Relaxed structures: GeSi3

In GeSi3, one Ge atom in 9 (site 3 of 3) was replaced by P, Ga or Sb. All runs used one cell of 36 atoms, in which the atoms and the lattice relaxed.

GeSi3 (P3m1), relaxed in r2SCAN (VASP):
{"group": "P3m1", "cell": {"a": 3.865, "c": 19.184}, "sites": [["Ge", "1a", 0, 0, 0.1874], ["Ge", "1a", 0, 0, 0.5208], ["Ge", "1b", "1/3", "2/3", 0.8129], ["Si", "1a", 0, 0, 0.3132], ["Si", "1a", 0, 0, 0.6467], ["Si", "1a", 0, 0, 0.8564], ["Si", "1a", 0, 0, 0.9797], ["Si", "1b", "1/3", "2/3", 0.0207], ["Si", "1b", "1/3", "2/3", 0.144], ["Si", "1b", "1/3", "2/3", 0.3539], ["Si", "1b", "1/3", "2/3", 0.4773], ["Si", "1b", "1/3", "2/3", 0.6871]]}

GeSi3 (P3m1), relaxed in PBEsol (VASP):
{"group": "P3m1", "cell": {"a": 3.861, "c": 19.157}, "sites": [["Ge", "1a", 0, 0, 0.4792], ["Ge", "1a", 0, 0, 0.8126], ["Ge", "1b", "1/3", "2/3", 0.1871], ["Si", "1a", 0, 0, 0.0202], ["Si", "1a", 0, 0, 0.1437], ["Si", "1a", 0, 0, 0.3533], ["Si", "1a", 0, 0, 0.6868], ["Si", "1b", "1/3", "2/3", 0.313], ["Si", "1b", "1/3", "2/3", 0.5227], ["Si", "1b", "1/3", "2/3", 0.6462], ["Si", "1b", "1/3", "2/3", 0.856], ["Si", "1b", "1/3", "2/3", 0.9794]]}

P substituting for Ge (site 3 of 3) in GeSi3 (P3m1), 1 in 9, spin-polarized, relaxed in r2SCAN (VASP):
{"group": "P31m", "cell": {"a": 6.691, "c": 19.074}, "sites": [["Ge", "2b", "1/3", "2/3", 0.8123], ["Ge", "3c", 0, 0.3317, 0.5219], ["Ge", "3c", 0, 0.3346, 0.1868], ["P", "1a", 0, 0, 0.8135], ["Si", "1a", 0, 0, 0.0208], ["Si", "1a", 0, 0, 0.1445], ["Si", "1a", 0, 0, 0.3535], ["Si", "1a", 0, 0, 0.4775], ["Si", "1a", 0, 0, 0.6897], ["Si", "2b", "1/3", "2/3", 0.0182], ["Si", "2b", "1/3", "2/3", 0.1424], ["Si", "2b", "1/3", "2/3", 0.3547], ["Si", "2b", "1/3", "2/3", 0.4787], ["Si", "2b", "1/3", "2/3", 0.687], ["Si", "3c", 0, 0.3265, 0.8553], ["Si", "3c", 0, 0.3304, 0.9787], ["Si", "3c", 0, 0.3327, 0.6486], ["Si", "3c", 0, 0.3344, 0.3135]]}

P substituting for Ge (site 3 of 3) in GeSi3 (P3m1), 1 in 9, spin-polarized, relaxed in PBEsol (VASP):
{"group": "P31m", "cell": {"a": 6.685, "c": 19.048}, "sites": [["Ge", "2b", "1/3", "2/3", 0.1879], ["Ge", "3c", 0, 0.6651, 0.8133], ["Ge", "3c", 0, 0.6686, 0.4782], ["P", "1a", 0, 0, 0.1865], ["Si", "1a", 0, 0, 0.3101], ["Si", "1a", 0, 0, 0.5228], ["Si", "1a", 0, 0, 0.6468], ["Si", "1a", 0, 0, 0.8552], ["Si", "1a", 0, 0, 0.9788], ["Si", "2b", "1/3", "2/3", 0.3133], ["Si", "2b", "1/3", "2/3", 0.5211], ["Si", "2b", "1/3", "2/3", 0.6452], ["Si", "2b", "1/3", "2/3", 0.8577], ["Si", "2b", "1/3", "2/3", 0.9819], ["Si", "3c", 0, 0.6654, 0.6865], ["Si", "3c", 0, 0.6674, 0.3515], ["Si", "3c", 0, 0.6698, 0.0211], ["Si", "3c", 0, 0.6741, 0.1446]]}

Ga substituting for Ge (site 3 of 3) in GeSi3 (P3m1), 1 in 9, relaxed in r2SCAN (VASP):
{"group": "P31m", "cell": {"a": 6.686, "c": 19.242}, "sites": [["Ga", "1a", 0, 0, 0.1889], ["Ge", "2b", "1/3", "2/3", 0.1871], ["Ge", "3c", 0, 0.6654, 0.4792], ["Ge", "3c", 0, 0.6673, 0.8121], ["Si", "1a", 0, 0, 0.3129], ["Si", "1a", 0, 0, 0.5226], ["Si", "1a", 0, 0, 0.6456], ["Si", "1a", 0, 0, 0.8567], ["Si", "1a", 0, 0, 0.9795], ["Si", "2b", "1/3", "2/3", 0.3127], ["Si", "2b", "1/3", "2/3", 0.5235], ["Si", "2b", "1/3", "2/3", 0.6463], ["Si", "2b", "1/3", "2/3", 0.8558], ["Si", "2b", "1/3", "2/3", 0.9783], ["Si", "3c", 0, 0.665, 0.0205], ["Si", "3c", 0, 0.6671, 0.6869], ["Si", "3c", 0, 0.6676, 0.3539], ["Si", "3c", 0, 0.6679, 0.1427]]}

Ga substituting for Ge (site 3 of 3) in GeSi3 (P3m1), 1 in 9, relaxed in PBEsol (VASP):
{"group": "P31m", "cell": {"a": 6.676, "c": 19.215}, "sites": [["Ga", "1a", 0, 0, 0.1891], ["Ge", "2b", "1/3", "2/3", 0.1871], ["Ge", "3c", 0, 0.6653, 0.4791], ["Ge", "3c", 0, 0.6674, 0.8121], ["Si", "1a", 0, 0, 0.3129], ["Si", "1a", 0, 0, 0.5224], ["Si", "1a", 0, 0, 0.6455], ["Si", "1a", 0, 0, 0.8569], ["Si", "1a", 0, 0, 0.9796], ["Si", "2b", "1/3", "2/3", 0.3126], ["Si", "2b", "1/3", "2/3", 0.5235], ["Si", "2b", "1/3", "2/3", 0.6463], ["Si", "2b", "1/3", "2/3", 0.8558], ["Si", "2b", "1/3", "2/3", 0.9784], ["Si", "3c", 0, 0.665, 0.0206], ["Si", "3c", 0, 0.6672, 0.6869], ["Si", "3c", 0, 0.6675, 0.3539], ["Si", "3c", 0, 0.6684, 0.1428]]}

Sb substituting for Ge (site 3 of 3) in GeSi3 (P3m1), 1 in 9, relaxed in r2SCAN (VASP):
{"group": "P31m", "cell": {"a": 6.727, "c": 19.272}, "sites": [["Ge", "2b", "1/3", "2/3", 0.8113], ["Ge", "3c", 0, 0.3324, 0.1879], ["Ge", "3c", 0, 0.3349, 0.519], ["Sb", "1a", 0, 0, 0.813], ["Si", "1a", 0, 0, 0.0206], ["Si", "1a", 0, 0, 0.144], ["Si", "1a", 0, 0, 0.3541], ["Si", "1a", 0, 0, 0.4772], ["Si", "1a", 0, 0, 0.6775], ["Si", "2b", "1/3", "2/3", 0.0232], ["Si", "2b", "1/3", "2/3", 0.1457], ["Si", "2b", "1/3", "2/3", 0.3532], ["Si", "2b", "1/3", "2/3", 0.4758], ["Si", "2b", "1/3", "2/3", 0.6854], ["Si", "3c", 0, 0.3327, 0.3135], ["Si", "3c", 0, 0.3362, 0.9826], ["Si", "3c", 0, 0.3371, 0.6445], ["Si", "3c", 0, 0.3568, 0.8607]]}

Sb substituting for Ge (site 3 of 3) in GeSi3 (P3m1), 1 in 9, relaxed in PBEsol (VASP):
{"group": "P31m", "cell": {"a": 6.724, "c": 19.221}, "sites": [["Ge", "2b", "1/3", "2/3", 0.811], ["Ge", "3c", 0, 0.3322, 0.1878], ["Ge", "3c", 0, 0.3348, 0.5189], ["Sb", "1a", 0, 0, 0.813], ["Si", "1a", 0, 0, 0.0204], ["Si", "1a", 0, 0, 0.1439], ["Si", "1a", 0, 0, 0.3541], ["Si", "1a", 0, 0, 0.4774], ["Si", "1a", 0, 0, 0.6774], ["Si", "2b", "1/3", "2/3", 0.0232], ["Si", "2b", "1/3", "2/3", 0.1459], ["Si", "2b", "1/3", "2/3", 0.353], ["Si", "2b", "1/3", "2/3", 0.4759], ["Si", "2b", "1/3", "2/3", 0.6852], ["Si", "3c", 0, 0.3325, 0.3136], ["Si", "3c", 0, 0.336, 0.9829], ["Si", "3c", 0, 0.3373, 0.6445], ["Si", "3c", 0, 0.357, 0.8607]]}
